Relaxed structures: InGaAlP3

In InGaAlP3, one In atom in 4 was replaced by Cd or Sn. All runs used one cell of 24 atoms, in which the atoms and the lattice relaxed.

Cd substituting for In in InGaAlP3 (P3m1), 1 in 4, spin-polarized, relaxed in PBE (VASP):
{"group": "P3m1", "cell": {"a": 7.938, "c": 9.908}, "sites": [["Al", "1c", "2/3", "1/3", 0.6725], ["Al", "3d", 0.1672, 0.3344, 0.6745], ["Cd", "1a", 0, 0, 0.3216], ["Ga", "1b", "1/3", "2/3", 0.9942], ["Ga", "3d", 0.3314, 0.1657, 0.9913], ["In", "3d", 0.0022, 0.5011, 0.3306], ["P", "1a", 0, 0, 0.0675], ["P", "1b", "1/3", "2/3", 0.7529], ["P", "1c", "2/3", "1/3", 0.4327], ["P", "3d", 0.1652, 0.3304, 0.4358], ["P", "3d", 0.3345, 0.1672, 0.7493], ["P", "3d", 0.5003, 0.0006, 0.0714]]}

Sn substituting for In in InGaAlP3 (P3m1), 1 in 4, relaxed in PBE (VASP):
{"group": "P3m1", "cell": {"a": 8.018, "c": 9.806}, "sites": [["Al", "1c", "2/3", "1/3", 0.6768], ["Al", "3d", 0.1658, 0.3317, 0.6767], ["Ga", "1b", "1/3", "2/3", 0.9916], ["Ga", "3d", 0.3352, 0.1676, 0.9945], ["In", "3d", 0.5022, 0.0044, 0.3278], ["P", "1a", 0, 0, 0.0702], ["P", "1b", "1/3", "2/3", 0.7461], ["P", "1c", "2/3", "1/3", 0.4348], ["P", "3d", 0.0012, 0.5006, 0.0678], ["P", "3d", 0.1681, 0.3361, 0.4326], ["P", "3d", 0.3325, 0.1663, 0.7495], ["Sn", "1a", 0, 0, 0.334]]}
